Relaxed structures: Ba3HfSn2O9

A uniaxial stress strained Ba3HfSn2O9 along [110]. Positive strain is tensile. The atoms and the rest of the lattice relaxed, so that the only stress is the imposed one.

Ba3HfSn2O9 (P4/mmm), -1% uniaxial strain along [110], relaxed in PBEsol (VASP):
{"group": "Cmmm", "cell": {"a": 5.794, "b": 5.87, "c": 12.379}, "sites": [["Ba", "2a", 0, 0, 0], ["Ba", "4k", 0, 0, 0.3321], ["Hf", "2c", 0, 0.5, 0.5], ["O", "2b", 0, 0.5, 0], ["O", "4f", 0.25, 0.25, 0.5], ["O", "4l", 0, 0.5, 0.3331], ["O", "8m", 0.25, 0.25, 0.167], ["Sn", "4l", 0, 0.5, 0.1667]]}

Ba3HfSn2O9 (P4/mmm), -0.5% uniaxial strain along [110], relaxed in PBEsol (VASP):
{"group": "Cmmm", "cell": {"a": 5.824, "b": 5.861, "c": 12.366}, "sites": [["Ba", "2a", 0, 0, 0], ["Ba", "4k", 0, 0, 0.3321], ["Hf", "2c", 0, 0.5, 0.5], ["O", "2b", 0, 0.5, 0], ["O", "4f", 0.25, 0.25, 0.5], ["O", "4l", 0, 0.5, 0.333], ["O", "8m", 0.25, 0.25, 0.167], ["Sn", "4l", 0, 0.5, 0.1666]]}

Ba3HfSn2O9 (P4/mmm), +0.5% uniaxial strain along [110], relaxed in PBEsol (VASP):
{"group": "Cmmm", "cell": {"a": 5.844, "b": 5.882, "c": 12.342}, "sites": [["Ba", "2a", 0, 0, 0], ["Ba", "4k", 0, 0, 0.3321], ["Hf", "2c", 0, 0.5, 0.5], ["O", "2b", 0, 0.5, 0], ["O", "4f", 0.25, 0.25, 0.5], ["O", "4l", 0, 0.5, 0.333], ["O", "8m", 0.25, 0.25, 0.167], ["Sn", "4l", 0, 0.5, 0.1666]]}

Ba3HfSn2O9 (P4/mmm), +1% uniaxial strain along [110], relaxed in PBEsol (VASP):
{"group": "Cmmm", "cell": {"a": 5.836, "b": 5.911, "c": 12.33}, "sites": [["Ba", "2a", 0, 0, 0], ["Ba", "4k", 0, 0, 0.332], ["Hf", "2c", 0, 0.5, 0.5], ["O", "2b", 0, 0.5, 0], ["O", "4f", 0.25, 0.25, 0.5], ["O", "4l", 0, 0.5, 0.333], ["O", "8m", 0.25, 0.25, 0.167], ["Sn", "4l", 0, 0.5, 0.1666]]}

Ba3HfSn2O9 (P4/mmm), +1% uniaxial strain along [110], other dimensions held, relaxed in PBEsol (VASP):
{"group": "Cmmm", "cell": {"a": 5.853, "b": 5.911, "c": 12.354}, "sites": [["Ba", "2a", 0, 0, 0], ["Ba", "4k", 0, 0, 0.3321], ["Hf", "2c", 0, 0.5, 0.5], ["O", "2b", 0, 0.5, 0], ["O", "4f", 0.25, 0.25, 0.5], ["O", "4l", 0, 0.5, 0.333], ["O", "8m", 0.25, 0.25, 0.167], ["Sn", "4l", 0, 0.5, 0.1667]]}
